Tetragonal Ti2HfNi from first principles

This crystal was built from Ti2NbNi (P4/mmm) by replacing Nb by Hf.

Method
We optimised the atoms and lattice with plane-wave PBEsol in our DFT code, keeping the symmetry. For comparison we relaxed it with the hybrid HSE06 (our DFT code).

Computing times, on virtual CPUs of a shared AMD EPYC server
Method | k-points | One run
PBEsol (our DFT code) | 12×12×6 | 31 s on 1 CPU
r2SCAN (our DFT code) | 12×12×6 | 50 s on 1 CPU
mBEEF (VASP) | 12×12×6 | not given
HISS (our DFT code) | 10×10×5 | 76 s on 4 CPUs
HSE06 (our DFT code) | 10×10×5 | 42 s on 4 CPUs
One run is the wall time to compute the 4-atom cell from scratch, at fixed geometry with those k-points, plus any analysis of its bands, orbitals and charges, which differs between methods.

The properties listed below are for a state with no moment on Ni. The plasma energy is the unscreened one, from the bands' slopes on the Fermi surface, which was sampled on a fine grid of its own, and not on the k-mesh. It is not the plasmon's energy, which is shifted by transitions between bands. Among metals that have been measured, Drude fits to optical data mostly come within 10% of such values for simple and noble metals. They are up to about 40% lower for transition metals and their compounds, and lower still for strongly correlated ones. The mean over directions is a root mean square. Spin-orbit coupling can matter with Hf: in tests on metals with 5d elements, it lowered the plasma energy by 5% typically and 17% at most. The resistivity is only the part that phonons cause in a perfect, ordered crystal, by the Boltzmann equation with harmonic phonons and no thermal expansion. In tests, half of 74 compounds measured 1.1 to 2 times r2SCAN's value, or 1.2 to 2.1 times PBEsol's, in part from their defects. A quarter measured more, carbides often several times as much, and a few about a third less than was computed. Spin-orbit coupling is left out, and can matter with Hf: in tests with Ta, W, Re, Ir and Pt, leaving it out put the resistivity 4 to 36% low. With a mean free path under about 3 nm a real metal's resistivity begins to saturate. That is left out, and may be why PBEsol puts titanium's and vanadium's about 25% high. Vanadium's is 60% high in r2SCAN, which makes its coupling too strong. The mean over directions is the inverse of the mean conductivity, and is near a polycrystal's value. HSE06 tends to make a metal's bands too wide and its moments too large, so a GGA is often nearer to measurement.

Properties
Method | Formation energy (eV/atom) | Volume per atom (Å³) | Resistivity from phonons at 300 K (mean over directions), in μΩ cm | Drude plasma energy (mean over directions), in eV
PBEsol | −0.190 | 15.88 | 41.4 | 3.80
HSE06 | −0.102 | 16.40 | n/a | n/a

It has no band gap in PBEsol. It has none in HISS or HSE06 either. r2SCAN in our DFT code disagrees on the resistivity from phonons at 300 K (mean over directions), giving 60.5 μΩ cm. The machine-learned potential SevenNet-l3i5 has no result, as it relaxes the parent to another structure.

Stability
At 0 K, PBEsol finds no imaginary vibration in a supercell of 128 atoms.

Structure
The crystal is tetragonal (P4/mmm). Its primitive cell in POSCAR format:
Ti2HfNi
1.0
3.0238 0 0
0 3.0238 0
0 0 6.9454
Ti Ni Hf
2 1 1
Direct
0 0 0.2882
0 0 0.7118
0.5 0.5 0.5
0.5 0.5 0